Crystal record: Ga4HfO8 (C2/m)

This crystal was modelled from Ga4GeO8 (C2/m) by replacing Ge by Hf.

PBEsol: plane-wave DFT (VASP), gave the structure
PBE0@PBE: hybrid DFT (GPAW), at the PBEsol geometry
MACE-MPA-0: machine-learned potential, relaxed for itself
rSCAN: meta-GGA DFT (VASP), at the PBEsol geometry

Computing times, on virtual CPUs of a shared server
Method | k-points | One run
PBEsol (VASP) | 8×8×8 | not given
rSCAN (VASP) | 8×8×8 | not given
PBE0@PBE (GPAW) | 4×4×4 | 14 min on 8 CPUs
MACE-MPA-0 | n/a | under 1 s on 1 CPU
One run is the wall time to compute the 13-atom cell from scratch, at fixed geometry with those k-points, plus any analysis of its bands, orbitals and charges, which differs between methods.

The crystal is monoclinic (C2/m). Its primitive cell in fractional coordinates:
a, b, c = 3.101, 6.297, 8.263 Å; α, β, γ = 86.96°, 79.19°, 104.25°
O 0.5785 0.4755 0.3186
O 0.4215 0.5245 0.6814
O 0.3541 0.7966 0.0885
O 0.6459 0.2034 0.9115
O 0.1869 0.8328 0.4591
O 0.0538 0.8804 0.7727
O 0.9462 0.1196 0.2273
O 0.8131 0.1672 0.5409
Ga 0.1706 0.6371 0.2959
Ga 0.8294 0.3629 0.7041
Ga 0.3943 0.155 0.3663
Ga 0.6057 0.845 0.6337
Hf 0 0 0

Hf has 6 O at 2.05 to 2.07 Å.

Property | Method and value
Band gap (eV) | PBEsol gives 2.85, PBE0@PBE gives 5.39, rSCAN gives 3.52
Formation energy (eV/atom) | PBEsol gives −2.336, MACE-MPA-0 gives −2.395
Volume per atom (Å³) | PBEsol gives 11.75, MACE-MPA-0 gives 12.17
Bulk modulus (GPa) | MACE-MPA-0 gives 140
Harmonic-mean electron mass (m_e) | PBEsol gives 0.313

In PBEsol the gap is nearly direct; the valence edge is mainly O p; the conduction edge is mainly Ga s and O s.

At 0 K, MACE-MPA-0 finds no imaginary vibration in a supercell of 26 atoms.